Relaxed structures: In3Ga4P4As3

In In3Ga4P4As3, one P atom in 12 (next to 4 In) was replaced by Sn or Sb. All runs used one cell of 42 atoms, in which the atoms and the lattice relaxed.

Sn substituting for P (next to 4 In) in In3Ga4P4As3 (R3m), 1 in 12, spin-polarized, relaxed in r2SCAN:
42
Lattice="0 7.0388 0.0009 -6.095 3.5194 0.0004 0 -2.3433 23.5141" pbc="T T T"
P -2.011 1.16 0.482
P -4.063 4.715 0.481
P -0.021 4.68 0.483
In -1.944 1.127 3.038
In -0.087 4.646 3.039
In -4.063 4.796 3.035
P -6.093 5.866 4.092
P -2.034 5.866 4.092
Sn -4.063 2.348 4.208
In 0 2.347 6.664
In -2.032 5.866 6.665
In -4.063 2.348 6.909
As -0.046 0.027 7.799
As -1.986 3.547 7.799
As -4.063 6.987 7.799
Ga -0.028 0.018 10.237
Ga -2.004 3.537 10.238
Ga -4.063 7.009 10.238
As -2.05 1.185 11.036
As -4.063 4.674 11.036
As -6.077 8.224 11.037
In -2.038 1.177 13.674
In -4.063 4.689 13.674
In -6.089 8.216 13.675
P -4.063 2.349 14.603
P -0.001 2.347 14.587
P -2.031 5.867 14.588
Ga -0.001 2.347 16.945
Ga -2.03 5.867 16.945
Ga -4.063 2.35 16.955
P -0.001 0.003 17.668
P -2.031 3.522 17.669
P -4.063 7.04 17.657
Ga -0.001 0.002 20.033
Ga -2.031 3.522 20.034
Ga -4.063 7.039 20.017
As -2.039 1.171 20.827
As -4.063 4.702 20.828
As -6.088 8.21 20.828
Ga -2.037 1.171 23.281
Ga -4.063 4.702 23.283
Ga -6.089 8.21 23.282

Sn substituting for P (next to 4 In) in In3Ga4P4As3 (R3m), 1 in 12, spin-polarized, relaxed in PBEsol (doubtful: it relaxed to a cell whose proportions differ from the given one's by over 8%):
42
Lattice="0 7.0115 0.0012 -6.0757 3.5057 0.0006 0 -2.3331 23.4343" pbc="T T T"
P -2.004 1.154 0.484
P -4.05 4.694 0.481
P -0.022 4.66 0.484
In -1.938 1.127 3.029
In -0.087 4.633 3.03
In -4.05 4.776 3.023
P -6.07 5.843 4.065
P -2.031 5.843 4.065
Sn -4.05 2.337 4.189
In -6.075 5.843 6.616
In -2.026 5.843 6.616
In -4.05 2.342 6.881
As -0.052 0.028 7.769
As -1.973 3.534 7.769
As -4.05 6.954 7.768
Ga -0.031 0.021 10.205
Ga -1.995 3.527 10.205
Ga -4.05 6.981 10.204
As -2.047 1.184 11.002
As -4.05 4.654 11.001
As -6.054 8.195 11.003
In -2.032 1.175 13.631
In -4.05 4.671 13.631
In -6.068 8.186 13.632
P -0.001 2.339 14.537
P -2.024 5.845 14.538
P -4.05 2.341 14.557
Ga -4.05 2.342 16.905
Ga -0.002 2.339 16.892
Ga -2.024 5.845 16.893
P -0.001 0.004 17.608
P -2.024 3.509 17.608
P -4.05 7.013 17.594
Ga -0.001 0.003 19.97
Ga -2.024 3.509 19.97
Ga -4.05 7.013 19.95
As -2.033 1.167 20.76
As -4.05 4.684 20.763
As -6.068 8.179 20.762
Ga -2.032 1.165 23.213
Ga -4.05 4.686 23.216
Ga -6.069 8.177 23.214

Sn substituting for P (next to 4 In) in In3Ga4P4As3 (R3m), 1 in 12, spin-polarized, relaxed in r2SCAN+rVV10:
42
Lattice="0 7.0055 0.0004 -6.0729 3.5027 0.0002 0 -2.3338 23.444" pbc="T T T"
P -2.003 1.153 0.48
P -4.049 4.69 0.475
P -0.022 4.656 0.48
In -1.936 1.127 3.028
In -0.088 4.629 3.028
In -4.049 4.773 3.019
P -6.066 5.839 4.077
P -2.031 5.839 4.077
Sn -4.049 2.333 4.199
In -6.072 5.838 6.635
In -2.025 5.838 6.635
In -4.049 2.338 6.89
As -0.05 0.027 7.778
As -1.975 3.53 7.779
As -4.049 6.95 7.778
Ga -0.029 0.019 10.208
Ga -1.995 3.522 10.208
Ga -4.049 6.975 10.208
As -2.044 1.18 11.004
As -4.049 4.65 11.003
As -6.053 8.186 11.004
In -2.031 1.172 13.632
In -4.049 4.666 13.631
In -6.066 8.177 13.632
P -0.001 2.335 14.545
P -2.023 5.838 14.545
P -4.049 2.337 14.562
Ga -4.049 2.338 16.908
Ga -0.002 2.335 16.896
Ga -2.023 5.838 16.896
P -0.001 0.001 17.616
P -2.023 3.504 17.616
P -4.049 7.004 17.604
Ga -0.001 0.001 19.975
Ga -2.023 3.504 19.975
Ga -4.049 7.004 19.957
As -2.032 1.163 20.765
As -4.049 4.677 20.767
As -6.065 8.169 20.765
Ga -2.03 1.161 23.212
Ga -4.049 4.679 23.215
Ga -6.067 8.167 23.212

Sb substituting for P (next to 4 In) in In3Ga4P4As3 (R3m), 1 in 12, relaxed in r2SCAN:
42
Lattice="0 7.0573 0.0001 -6.1108 3.5286 0.0001 0 -2.3519 23.4146" pbc="T T T"
P -2.021 1.167 0.502
P -4.074 4.723 0.502
P -0.016 4.696 0.502
In -1.907 1.101 3.055
In -0.13 4.63 3.055
In -4.074 4.855 3.055
Sb -4.074 2.353 4.121
P 0 2.353 4.076
P -2.037 5.881 4.076
In 0 2.352 6.631
In -2.037 5.881 6.632
In -4.074 2.353 6.873
As -0.043 0.025 7.738
As -1.994 3.554 7.738
As -4.074 7.007 7.737
Ga -0.022 0.013 10.177
Ga -2.015 3.542 10.177
Ga -4.074 7.032 10.177
As -2.051 1.185 10.971
As -4.074 4.69 10.971
As -6.097 8.242 10.971
In -2.042 1.178 13.61
In -4.074 4.701 13.61
In -6.106 8.236 13.61
P -4.074 2.354 14.529
P -0.001 2.352 14.518
P -2.036 5.881 14.518
Ga -4.074 2.354 16.883
Ga -0.001 2.352 16.875
Ga -2.036 5.881 16.875
P -0.001 0.001 17.595
P -2.036 3.53 17.595
P -4.074 7.057 17.585
Ga -4.074 7.056 19.945
Ga -0.001 0.001 19.96
Ga -2.036 3.529 19.96
As -2.043 1.173 20.751
As -4.074 4.711 20.751
As -6.104 8.231 20.751
Ga -2.039 1.176 23.205
Ga -4.074 4.707 23.205
Ga -6.109 8.233 23.205

Sb substituting for P (next to 4 In) in In3Ga4P4As3 (R3m), 1 in 12, relaxed in PBEsol (doubtful: it relaxed to a cell whose proportions differ from the given one's by over 8%):
42
Lattice="0 7.0352 0 -6.093 3.5176 0 0 -2.345 23.3589" pbc="T T T"
P -2.016 1.164 0.496
P -4.062 4.707 0.496
P -0.015 4.681 0.496
In -1.902 1.098 3.033
In -0.129 4.615 3.033
In -4.062 4.838 3.033
Sb -4.062 2.344 4.115
P 0 2.344 4.058
P -2.031 5.862 4.058
In 0 2.345 6.598
In -2.031 5.863 6.598
In -4.062 2.346 6.858
As -0.049 0.028 7.721
As -1.982 3.546 7.721
As -4.062 6.979 7.72
Ga -0.023 0.014 10.165
Ga -2.008 3.532 10.165
Ga -4.062 7.009 10.164
As -2.047 1.182 10.952
As -4.062 4.674 10.952
As -6.077 8.218 10.952
In -2.036 1.175 13.585
In -4.062 4.686 13.585
In -6.088 8.21 13.585
P -4.062 2.347 14.499
P -0.001 2.345 14.485
P -2.03 5.862 14.485
Ga -0.001 2.344 16.842
Ga -2.03 5.862 16.842
Ga -4.062 2.347 16.852
P -0.001 0.001 17.55
P -2.03 3.518 17.55
P -4.062 7.034 17.538
Ga -0.001 0 19.91
Ga -2.03 3.518 19.91
Ga -4.062 7.033 19.894
As -2.038 1.169 20.702
As -4.062 4.696 20.702
As -6.086 8.204 20.702
Ga -2.034 1.171 23.153
Ga -4.062 4.693 23.153
Ga -6.09 8.206 23.153

Sb substituting for P (next to 4 In) in In3Ga4P4As3 (R3m), 1 in 12, relaxed in r2SCAN+rVV10:
42
Lattice="0 7.0297 0.0002 -6.0868 3.5148 0.0001 0 -2.3427 23.3392" pbc="T T T"
P -2.014 1.163 0.497
P -4.058 4.704 0.498
P -0.015 4.678 0.497
In -1.9 1.097 3.041
In -0.129 4.612 3.041
In -4.058 4.835 3.042
Sb -4.058 2.343 4.113
P 0 2.344 4.063
P -2.029 5.858 4.063
In 0 2.343 6.606
In -2.029 5.858 6.606
In -4.058 2.343 6.855
As -0.046 0.027 7.715
As -1.983 3.542 7.715
As -4.058 6.977 7.715
Ga -0.023 0.013 10.146
Ga -2.006 3.528 10.147
Ga -4.058 7.004 10.146
As -2.044 1.181 10.936
As -4.058 4.67 10.936
As -6.072 8.21 10.936
In -2.034 1.174 13.564
In -4.058 4.682 13.564
In -6.082 8.204 13.565
P -4.058 2.345 14.485
P -0.001 2.343 14.472
P -2.028 5.858 14.472
Ga -4.058 2.345 16.831
Ga -0.001 2.343 16.823
Ga -2.028 5.858 16.823
P -0.001 0.001 17.538
P -2.028 3.516 17.538
P -4.058 7.029 17.528
Ga -0.001 0.001 19.897
Ga -2.028 3.516 19.897
Ga -4.058 7.029 19.881
As -2.036 1.169 20.684
As -4.058 4.693 20.684
As -6.08 8.198 20.684
Ga -2.032 1.171 23.13
Ga -4.058 4.69 23.13
Ga -6.084 8.2 23.13
